Relaxed structures: BeO

Shear strain was applied to BeO between [11-20] and [0001]. The strain is the decrease of the right angle between them, in hundredths of a radian. Only the atoms relaxed in the strained cells.

BeO (P63mc), +1.8% shear strain between [11-20] and [0001], relaxed in r2SCAN (VASP):
{"group": "Cc", "cell": {"a": 2.694, "b": 4.667, "c": 4.376, "beta": 91.03}, "sites": [["Be", "4a", 0.4994, 0.1667, 0.4999], ["O", "4a", 0.0006, 0.3334, 0.6221]]}

BeO (P63mc), +1.8% shear strain between [11-20] and [0001], relaxed in PBEsol (VASP):
{"group": "Cc", "cell": {"a": 2.696, "b": 4.67, "c": 4.378, "beta": 91.03}, "sites": [["Be", "4a", 0.4993, 0.1667, 0.4999], ["O", "4a", 0.0007, 0.3334, 0.6221]]}

BeO (P63mc), +1.8% shear strain between [11-20] and [0001], relaxed in r2SCAN+rVV10 (VASP):
{"group": "Cc", "cell": {"a": 2.691, "b": 4.661, "c": 4.371, "beta": 91.03}, "sites": [["Be", "4a", 0.4994, 0.1667, 0.4999], ["O", "4a", 0.0006, 0.3334, 0.6221]]}

BeO (P63mc), +3.6% shear strain between [11-20] and [0001], relaxed in r2SCAN (VASP):
{"group": "Cc", "cell": {"a": 2.695, "b": 4.667, "c": 4.377, "beta": 92.06}, "sites": [["Be", "4a", 0.4989, 0.1667, 0.4999], ["O", "4a", 0.0011, 0.3336, 0.6221]]}

BeO (P63mc), +3.6% shear strain between [11-20] and [0001], relaxed in PBEsol (VASP):
{"group": "Cc", "cell": {"a": 2.696, "b": 4.67, "c": 4.378, "beta": 92.06}, "sites": [["Be", "4a", 0.4986, 0.1667, 0.4998], ["O", "4a", 0.0014, 0.3336, 0.6222]]}

BeO (P63mc), +3.6% shear strain between [11-20] and [0001], relaxed in r2SCAN+rVV10 (VASP):
{"group": "Cc", "cell": {"a": 2.691, "b": 4.661, "c": 4.371, "beta": 92.06}, "sites": [["Be", "4a", 0.4988, 0.1667, 0.4999], ["O", "4a", 0.0012, 0.3336, 0.6221]]}

BeO (P63mc), +5.4% shear strain between [11-20] and [0001], relaxed in r2SCAN (VASP):
{"group": "Cc", "cell": {"a": 2.695, "b": 4.667, "c": 4.378, "beta": 93.09}, "sites": [["Be", "4a", 0.4983, 0.1667, 0.4998], ["O", "4a", 0.0017, 0.334, 0.6222]]}

BeO (P63mc), +5.4% shear strain between [11-20] and [0001], relaxed in PBEsol (VASP):
{"group": "Cc", "cell": {"a": 2.697, "b": 4.67, "c": 4.379, "beta": 93.09}, "sites": [["Be", "4a", 0.4978, 0.1668, 0.4998], ["O", "4a", 0.0022, 0.3339, 0.6222]]}

BeO (P63mc), +5.4% shear strain between [11-20] and [0001], relaxed in r2SCAN+rVV10 (VASP):
{"group": "Cc", "cell": {"a": 2.692, "b": 4.661, "c": 4.372, "beta": 93.09}, "sites": [["Be", "4a", 0.4982, 0.1667, 0.4998], ["O", "4a", 0.0018, 0.3339, 0.6222]]}
